Relaxed structures: Mg2NiSi

In Mg2NiSi, every Mg atom was replaced by Al, Zn or Ag. Each began in the structure of Mg2NiSi, and the atoms and the lattice relaxed within its symmetry.

Mg2NiSi (P63/mmc), relaxed in LDA (VASP):
{"group": "P6_3/mmc", "cell": {"a": 4.057, "c": 8.422}, "sites": [["Mg", "4f", "1/3", "2/3", 0.5862], ["Ni", "2c", "1/3", "2/3", 0.25], ["Si", "2b", 0, 0, 0.25]]}

Mg2NiSi (P63/mmc), relaxed in r2SCAN+rVV10 (our DFT code):
{"group": "P6_3/mmc", "cell": {"a": 4.087, "c": 8.56}, "sites": [["Mg", "4f", "1/3", "2/3", 0.5878], ["Ni", "2c", "1/3", "2/3", 0.25], ["Si", "2b", 0, 0, 0.25]]}

Al2NiSi (P63/mmc), unstable to distortion according to a learned potential, relaxed in PBEsol (our DFT code):
{"group": "P6_3/mmc", "cell": {"a": 4.146, "c": 7.482}, "sites": [["Al", "4f", "1/3", "2/3", 0.5769], ["Ni", "2c", "1/3", "2/3", 0.25], ["Si", "2b", 0, 0, 0.25]]}

Al2NiSi (P63/mmc), unstable to distortion according to a learned potential, relaxed in LDA (VASP):
{"group": "P6_3/mmc", "cell": {"a": 4.122, "c": 7.42}, "sites": [["Al", "4f", "1/3", "2/3", 0.5766], ["Ni", "2c", "1/3", "2/3", 0.25], ["Si", "2b", 0, 0, 0.25]]}

Al2NiSi (P63/mmc), unstable to distortion according to a learned potential, relaxed in r2SCAN+rVV10 (our DFT code):
{"group": "P6_3/mmc", "cell": {"a": 4.123, "c": 7.503}, "sites": [["Al", "4f", "1/3", "2/3", 0.5777], ["Ni", "2c", "1/3", "2/3", 0.25], ["Si", "2b", 0, 0, 0.25]]}

Zn2NiSi (P63/mmc), relaxed in PBEsol (our DFT code):
{"group": "P6_3/mmc", "cell": {"a": 3.948, "c": 7.696}, "sites": [["Ni", "2c", "1/3", "2/3", 0.25], ["Si", "2b", 0, 0, 0.25], ["Zn", "4f", "1/3", "2/3", 0.5771]]}

Zn2NiSi (P63/mmc), relaxed in LDA (VASP):
{"group": "P6_3/mmc", "cell": {"a": 3.916, "c": 7.61}, "sites": [["Ni", "2c", "1/3", "2/3", 0.25], ["Si", "2b", 0, 0, 0.25], ["Zn", "4f", "1/3", "2/3", 0.5768]]}

Zn2NiSi (P63/mmc), relaxed in r2SCAN+rVV10 (our DFT code):
{"group": "P6_3/mmc", "cell": {"a": 3.943, "c": 7.709}, "sites": [["Ni", "2c", "1/3", "2/3", 0.25], ["Si", "2b", 0, 0, 0.25], ["Zn", "4f", "1/3", "2/3", 0.5778]]}

Ag2NiSi (P63/mmc), relaxed in PBEsol (our DFT code):
{"group": "P6_3/mmc", "cell": {"a": 3.97, "c": 8.691}, "sites": [["Ag", "4f", "1/3", "2/3", 0.5844], ["Ni", "2c", "1/3", "2/3", 0.25], ["Si", "2b", 0, 0, 0.25]]}

Ag2NiSi (P63/mmc), relaxed in LDA (VASP):
{"group": "P6_3/mmc", "cell": {"a": 3.942, "c": 8.558}, "sites": [["Ag", "4f", "1/3", "2/3", 0.5839], ["Ni", "2c", "1/3", "2/3", 0.25], ["Si", "2b", 0, 0, 0.25]]}

Ag2NiSi (P63/mmc), relaxed in r2SCAN+rVV10 (our DFT code):
{"group": "P6_3/mmc", "cell": {"a": 3.958, "c": 8.867}, "sites": [["Ag", "4f", "1/3", "2/3", 0.5844], ["Ni", "2c", "1/3", "2/3", 0.25], ["Si", "2b", 0, 0, 0.25]]}

Al2NiSi (P63/mmc), held on the lattice of Mg2NiSi, relaxed in r2SCAN (our DFT code):
{"group": "P6_3/mmc", "cell": {"a": 4.092, "c": 8.608}, "sites": [["Al", "4f", "1/3", "2/3", 0.5846], ["Ni", "2c", "1/3", "2/3", 0.25], ["Si", "2b", 0, 0, 0.25]]}

Al2NiSi (P63/mmc), held on the lattice of Mg2NiSi, relaxed in PBEsol (our DFT code):
{"group": "P6_3/mmc", "cell": {"a": 4.089, "c": 8.549}, "sites": [["Al", "4f", "1/3", "2/3", 0.5827], ["Ni", "2c", "1/3", "2/3", 0.25], ["Si", "2b", 0, 0, 0.25]]}

Al2NiSi (P63/mmc), held on the lattice of Mg2NiSi, relaxed in LDA (VASP):
{"group": "P6_3/mmc", "cell": {"a": 4.057, "c": 8.423}, "sites": [["Al", "4f", "1/3", "2/3", 0.5819], ["Ni", "2c", "1/3", "2/3", 0.25], ["Si", "2b", 0, 0, 0.25]]}

Al2NiSi (P63/mmc), held on the lattice of Mg2NiSi, relaxed in r2SCAN+rVV10 (our DFT code):
{"group": "P6_3/mmc", "cell": {"a": 4.087, "c": 8.56}, "sites": [["Al", "4f", "1/3", "2/3", 0.5841], ["Ni", "2c", "1/3", "2/3", 0.25], ["Si", "2b", 0, 0, 0.25]]}
